Computed properties of Mo4IrRhCo2 (P4/mmm)

This crystal was derived from Mo2RhCo (I4/mmm) by making a 1 + 1 superlattice of Rh and Ir (001) planes.

Our DFT code relaxed the cell in r2SCAN, with our DFT code's soft PAW datasets, plane waves to 500 eV, Gaussian smearing of 0.1 eV. A copy was also relaxed with the hybrid HSE06 (our DFT code), PBEsol (our DFT code) and the machine-learned potential PET-OMat-S.

Computing times, on virtual CPUs of a shared AMD EPYC server
Method | k-points | One run
r2SCAN (our DFT code) | 9×9×5 | 44 s on 1 CPU
r2SCAN (VASP) | 9×9×5 | not given
PBEsol (our DFT code) | 9×9×5 | 26 s on 1 CPU
r2SCAN+rVV10 (our DFT code) | 9×9×5 | 26 s on 1 CPU
HSE06 (our DFT code) | 9×9×5 | 46 s on 8 CPUs
PET-OMat-S | n/a | under 1 s on 1 CPU
One run is the wall time to compute the 8-atom cell from scratch, at fixed geometry with those k-points, plus any analysis of its bands, orbitals and charges, which differs between methods.

The properties listed below are for a state with no moment on Co. HSE06 tends to make a metal's bands too wide and its moments too large, so a GGA is often nearer to measurement. The density of states is a broadened average over interpolated bands, and can be 20% or more from the value at the Fermi level itself.

The crystal is tetragonal (P4/mmm). Its primitive cell in fractional coordinates:
a, b, c = 3.782, 3.782, 7.662 Å; α, β, γ = 90°, 90°, 90°
Co 0 0 0
Co 0.5 0.5 0.5
Mo 0 0.5 0.2505
Mo 0.5 0 0.7495
Mo 0.5 0 0.2505
Mo 0 0.5 0.7495
Ir 0.5 0.5 0
Rh 0 0 0.5

At 0 K, PBEsol finds no imaginary vibration at the zone centre.

Property | Method and value
Formation energy (eV/atom) | r2SCAN gives −0.028, HSE06 gives 0.095, PBEsol gives −0.115, PET-OMat-S gives −0.095
Volume per atom (Å³) | r2SCAN gives 13.70, HSE06 gives 13.49, PBEsol gives 13.50, PET-OMat-S gives 13.93
Bulk modulus (GPa) | PBEsol gives 298, PET-OMat-S gives 255
Density of states within 0.4 eV of E_F (states/eV per atom) | r2SCAN gives 0.62, HSE06 gives 0.41, PBEsol gives 0.70
Shear modulus (GPa) | PBEsol gives 149, PET-OMat-S gives 114
Debye temperature from elasticity (K) | PBEsol gives 487, PET-OMat-S gives 429

It has no band gap in r2SCAN, and the states at the Fermi level are mainly Mo d and Co d. It has none in HSE06 either.